Relaxed structures: Na2MgSiO4

In Na2MgSiO4, a fraction x of the Mg atoms was replaced by Zn. Every composition used one cell of 16 atoms with 2 of these sites, and the atoms and the lattice relaxed.

Na2MgSiO4 (Pc), relaxed in r2SCAN (VASP):
{"group": "Pc", "cell": {"a": 5.236, "b": 5.482, "c": 8.717, "beta": 126.75}, "sites": [["Mg", "2a", 0.0009, 0.1855, 0.5002], ["Na", "2a", 0.4845, 0.1841, 0.9942], ["Na", "2a", 0.7359, 0.3273, 0.7499], ["O", "2a", 0.1483, 0.3975, 0.7177], ["O", "2a", 0.3041, 0.2104, 0.4406], ["O", "2a", 0.5912, 0.2886, 0.2766], ["O", "2a", 0.9814, 0.1562, 0.0567], ["Si", "2a", 0.2532, 0.3138, 0.2477]]}

Na4MgZnSi2O8 (P1), relaxed in PBE (Quantum ESPRESSO):
16
Lattice="-5.3383 0.0042 -0.001 -0.0044 5.5595 0.0013 5.3122 -0.0059 -7.0474" pbc="T T T"
Na 2.688 1.007 -7.007
O 3.359 4.384 -6.638
O 0.986 3.958 -5.464
Na 0.033 1.843 -5.293
Si 2.625 3.819 -5.268
O 3.016 2.226 -5.047
O -2.286 4.707 -3.933
Mg 2.646 1.035 -3.523
Na 0.018 4.545 -3.482
O 0.727 1.162 -3.094
O -1.668 1.596 -1.957
Si -0.038 1.728 -1.745
Na -2.613 3.727 -1.75
O 0.38 3.325 -1.55
O -4.939 0.881 -0.387
Zn -0.008 4.515 -0.005

Na2ZnSiO4 (Pc), relaxed in PBE (Quantum ESPRESSO):
{"group": "Pc", "cell": {"a": 5.337, "b": 5.545, "c": 8.822, "beta": 126.97}, "sites": [["Na", "2a", 0.4873, 0.1818, 0.9941], ["Na", "2a", 0.7388, 0.3278, 0.7496], ["O", "2a", 0.1462, 0.4014, 0.7198], ["O", "2a", 0.3075, 0.2091, 0.4415], ["O", "2a", 0.5861, 0.2886, 0.2749], ["O", "2a", 0.9795, 0.157, 0.0557], ["Si", "2a", 0.2523, 0.3114, 0.2476], ["Zn", "2a", 0.0017, 0.1885, 0.5003]]}
